Crystal record: TiTaGeSi3 (C222)

This crystal was derived from TiVGeSi3 (C222; itself made from TiSi2 by substitution) by replacing V by Zr, then replacing Zr by Ta.

Our DFT code relaxed the cell in PBEsol, with our DFT code's soft PAW datasets, plane waves to 420 eV, Gaussian smearing of 0.1 eV. A copy was also relaxed with the machine-learned potential PET-OMat-S.

Computing times, on virtual CPUs of a shared Intel Xeon (Granite Rapids) server
Method | k-points | One run
PBEsol (our DFT code) | 8×8×4 | 3.3 min on 1 CPU
r2SCAN+rVV10 (VASP) | 8×8×4 | not given
PET-OMat-S | n/a | under 1 s on 1 CPU
One run is the wall time to compute the 12-atom cell from scratch, at fixed geometry with those k-points, plus any analysis of its bands, orbitals and charges, which differs between methods.

The density of states is a broadened average over interpolated bands, and can be 20% or more from the value at the Fermi level itself.

data_TiTaGeSi3
_symmetry_space_group_name_H-M 'C222'
_symmetry_Int_Tables_number 21
_cell_length_a 4.812
_cell_length_b 8.648
_cell_length_c 8.322
_cell_angle_alpha 90
_cell_angle_beta 90
_cell_angle_gamma 90
loop_
_atom_site_label
_atom_site_fract_x
_atom_site_fract_y
_atom_site_fract_z
Si1 0.25 0.75 0.0898
Si2 0 0.5 0.16
Si3 0 0 0.3359
Ti1 0.25 0.25 0.2467
Ta1 0 0.5 0.5
Ta2 0 0 0
Ge1 0.25 0.25 0.596

Method | Formation energy (eV/atom) | Volume per atom (Å³) | Bulk modulus (GPa) | Density of states within 0.4 eV of E_F (states/eV per atom)
PBEsol | −0.558 | 14.43 | n/a | 0.29
PET-OMat-S | −0.453 | 14.90 | 154 | n/a

It has no band gap in PBEsol, and the states at the Fermi level are mainly Ti d and Ta d.

At 0 K, PET-OMat-S finds no imaginary vibration in a supercell of 48 atoms.